Relaxed structures: TiTe2

In TiTe2, every Ti atom was replaced by Zr, Sn or Hf. Each began in the structure of TiTe2, and the atoms and the lattice relaxed within its symmetry.

TiTe2 (R-3m), relaxed in optB86b-vdW (VASP):
{"group": "R-3m", "cell": {"a": 3.724, "c": 20.561}, "sites": [["Te", "6c", 0, 0, 0.2485], ["Ti", "3a", 0, 0, 0]]}

TiTe2 (R-3m), relaxed in r2SCAN+rVV10 (our DFT code):
{"group": "R-3m", "cell": {"a": 3.763, "c": 20.729}, "sites": [["Te", "6c", 0, 0, 0.2507], ["Ti", "3a", 0, 0, 0]]}

TiTe2 (R-3m), relaxed in HSE06+D3(BJ) (our DFT code):
{"group": "R-3m", "cell": {"a": 3.653, "c": 19.789}, "sites": [["Te", "6c", 0, 0, 0.2462], ["Ti", "3a", 0, 0, 0]]}

TiTe2 (R-3m), relaxed in LDA (SIESTA):
{"group": "R-3m", "cell": {"a": 3.662, "c": 19.834}, "sites": [["Te", "6c", 0, 0, 0.2458], ["Ti", "3a", 0, 0, 0]]}

ZrTe2 (R-3m), relaxed in HSE06+D3(BJ) (our DFT code):
{"group": "R-3m", "cell": {"a": 3.877, "c": 20.079}, "sites": [["Te", "6c", 0, 0, 0.244], ["Zr", "3a", 0, 0, 0]]}

ZrTe2 (R-3m), relaxed in LDA (SIESTA):
{"group": "R-3m", "cell": {"a": 3.848, "c": 20.227}, "sites": [["Te", "6c", 0, 0, 0.2438], ["Zr", "3a", 0, 0, 0]]}

SnTe2 (R-3m), relaxed in rVV10 (our DFT code):
{"group": "R-3m", "cell": {"a": 4.273, "c": 18.811}, "sites": [["Sn", "3a", 0, 0, 0], ["Te", "6c", 0, 0, 0.2357]]}

SnTe2 (R-3m), relaxed in r2SCAN+rVV10 (our DFT code):
{"group": "R-3m", "cell": {"a": 4.158, "c": 19.128}, "sites": [["Sn", "3a", 0, 0, 0], ["Te", "6c", 0, 0, 0.2421]]}

SnTe2 (R-3m), relaxed in HSE06+D3(BJ) (our DFT code):
{"group": "R-3m", "cell": {"a": 4.082, "c": 18.313}, "sites": [["Sn", "3a", 0, 0, 0], ["Te", "6c", 0, 0, 0.2381]]}

SnTe2 (R-3m), relaxed in LDA (SIESTA):
{"group": "R-3m", "cell": {"a": 4.132, "c": 18.32}, "sites": [["Sn", "3a", 0, 0, 0], ["Te", "6c", 0, 0, 0.2346]]}

HfTe2 (R-3m), relaxed in r2SCAN+D3(BJ) (our DFT code):
{"group": "R-3m", "cell": {"a": 3.973, "c": 20.882}, "sites": [["Hf", "3a", 0, 0, 0], ["Te", "6c", 0, 0, 0.2497]]}

HfTe2 (R-3m), relaxed in rVV10 (our DFT code):
{"group": "R-3m", "cell": {"a": 4.007, "c": 20.874}, "sites": [["Hf", "3a", 0, 0, 0], ["Te", "6c", 0, 0, 0.248]]}

HfTe2 (R-3m), relaxed in optB86b-vdW (VASP):
{"group": "R-3m", "cell": {"a": 3.921, "c": 20.866}, "sites": [["Hf", "3a", 0, 0, 0], ["Te", "6c", 0, 0, 0.2477]]}

HfTe2 (R-3m), relaxed in r2SCAN+rVV10 (our DFT code):
{"group": "R-3m", "cell": {"a": 3.973, "c": 20.895}, "sites": [["Hf", "3a", 0, 0, 0], ["Te", "6c", 0, 0, 0.2497]]}

HfTe2 (R-3m), relaxed in HSE06+D3(BJ) (our DFT code):
{"group": "R-3m", "cell": {"a": 3.888, "c": 20.05}, "sites": [["Hf", "3a", 0, 0, 0], ["Te", "6c", 0, 0, 0.2451]]}

HfTe2 (R-3m), relaxed in LDA (SIESTA):
{"group": "R-3m", "cell": {"a": 3.833, "c": 20.067}, "sites": [["Hf", "3a", 0, 0, 0], ["Te", "6c", 0, 0, 0.2448]]}

SnTe2 (R-3m), held on the lattice of TiTe2, relaxed in r2SCAN+D3(BJ) (our DFT code):
{"group": "R-3m", "cell": {"a": 3.755, "c": 20.628}, "sites": [["Sn", "3a", 0, 0, 0], ["Te", "6c", 0, 0, 0.2393]]}

SnTe2 (R-3m), held on the lattice of TiTe2, relaxed in rVV10 (our DFT code):
{"group": "R-3m", "cell": {"a": 3.805, "c": 20.662}, "sites": [["Sn", "3a", 0, 0, 0], ["Te", "6c", 0, 0, 0.2332]]}

SnTe2 (R-3m), held on the lattice of TiTe2, relaxed in r2SCAN+rVV10 (our DFT code):
{"group": "R-3m", "cell": {"a": 3.763, "c": 20.727}, "sites": [["Sn", "3a", 0, 0, 0], ["Te", "6c", 0, 0, 0.2398]]}

SnTe2 (R-3m), held on the lattice of TiTe2, relaxed in HSE06+D3(BJ) (our DFT code):
{"group": "R-3m", "cell": {"a": 3.652, "c": 19.791}, "sites": [["Sn", "3a", 0, 0, 0], ["Te", "6c", 0, 0, 0.2317]]}

SnTe2 (R-3m), held on the lattice of TiTe2, relaxed in LDA (SIESTA):
{"group": "R-3m", "cell": {"a": 3.662, "c": 19.83}, "sites": [["Sn", "3a", 0, 0, 0], ["Te", "6c", 0, 0, 0.2297]]}
